Crystal record: LaZn3Pt2 (P6/mmm)

LaZn3Pt2 was derived from LaZn5 (P6/mmm) by replacing 40% of the Zn by Pt in an ordered pattern.

We optimised the atoms and lattice with plane-wave PBEsol in VASP, keeping the symmetry. For comparison we relaxed it with the machine-learned potential SevenNet-l3i5.

Computing times, on virtual CPUs of a shared server
Method | k-points | One run
PBEsol (VASP) | 9×9×10 | 3.1 min on 2 CPUs
SevenNet-l3i5 | n/a | under 1 s on 1 CPU
One run is the wall time to compute the 6-atom cell from scratch, at fixed geometry with those k-points, plus any analysis of its bands, orbitals and charges, which differs between methods.

The density of states is a broadened average over interpolated bands, and can be 20% or more from the value at the Fermi level itself.

The crystal is hexagonal (P6/mmm). Its primitive cell in fractional coordinates:
a, b, c = 5.388, 5.388, 4.225 Å; α, β, γ = 90°, 90°, 120°
Zn 0 0.5 0.5
Zn 0.5 0 0.5
Zn 0.5 0.5 0.5
Pt 0.3333 0.6667 0
Pt 0.6667 0.3333 0
La 0 0 0

Property | PBEsol | SevenNet-l3i5
Formation energy (eV/atom) | −0.699 | −0.748
Volume per atom (Å³) | 17.70 | 18.84
Bulk modulus (GPa) | n/a | 119
Density of states within 0.4 eV of E_F (states/eV per atom) | 0.47 | n/a

It has no band gap in PBEsol.

At 0 K, SevenNet-l3i5 finds no imaginary vibration in a supercell of 48 atoms. Its PBEsol energy of mixing from LaZn5 and LaPt5 in the P6/mmm structure is −219 meV/atom.